Relaxed structures: SiO2

Biaxial strain was applied to SiO2 in the (0001) plane. Positive strain is tensile. The atoms and the rest of the lattice relaxed, so that the only stress is the imposed one.

SiO2 (P3221), +2% biaxial strain in the (0001) plane, other dimensions held, relaxed in PBE (VASP):
{"group": "P3_221", "cell": {"a": 5.13, "c": 5.518}, "sites": [["O", "6c", 0.185, 0.7672, 0.52], ["Si", "3a", 0, 0.4883, "1/3"]]}
